Crystal record: LaYV2O8 (I-4m2)

This crystal was derived from YVO4 (I41/amd) by replacing 50% of the Y by La in an ordered pattern.

PBEsol: plane-wave DFT (GPAW), gave the structure
PBE0: hybrid DFT (VASP), at the PBEsol geometry
PET-OMat-S+D3(BJ): machine-learned potential, relaxed for itself
PW91: plane-wave DFT (VASP), relaxed for itself

Computing times, on virtual CPUs of a shared server
Method | k-points | One run
PBEsol (GPAW) | 5×5×5 | 5.4 min on 2 CPUs
PW91 (VASP) | 5×5×5 | not given
PBE0 (VASP) | 3×3×3 | not given
PET-OMat-S+D3(BJ) | n/a | under 1 s on 1 CPU
One run is the wall time to compute the 12-atom cell from scratch, at fixed geometry with those k-points, plus any analysis of its bands, orbitals and charges, which differs between methods.

data_LaYV2O8
_symmetry_space_group_name_H-M 'I-4m2'
_symmetry_Int_Tables_number 119
_cell_length_a 7.273
_cell_length_b 7.273
_cell_length_c 6.362
_cell_angle_alpha 90
_cell_angle_beta 90
_cell_angle_gamma 90
loop_
_atom_site_label
_atom_site_fract_x
_atom_site_fract_y
_atom_site_fract_z
O1 0.3236 0 0.0727
O2 0 0.1858 0.3342
V1 0 0 0.5
V2 0.5 0 0.25
La1 0 0 0
Y1 0 0.5 0.25

La has 8 O at 2.40 to 2.52 Å; Y has 8 O at 2.35 to 2.42 Å; V has 4 O at 1.71 Å.

At 0 K, PET-OMat-S+D3(BJ) finds no imaginary vibration at the zone centre. Its PBEsol energy of mixing from YVO4 and LaVO4 in the I41/amd structure is +17 meV/atom.

Property | Method and value
Band gap (eV) | PBEsol gives 2.93, PBE0 gives 5.28, PW91 gives 2.85
Formation energy (eV/atom) | PBEsol gives −3.033, PW91 gives −3.121
Volume per atom (Å³) | PBEsol gives 14.02, PET-OMat-S+D3(BJ) gives 14.40, PW91 gives 14.54
Bulk modulus (GPa) | PET-OMat-S+D3(BJ) gives 120
Harmonic-mean electron mass (m_e) | PBEsol gives 1.143

In PBEsol the gap is nearly direct; the valence edge is mainly O p; the conduction edge is mainly V d.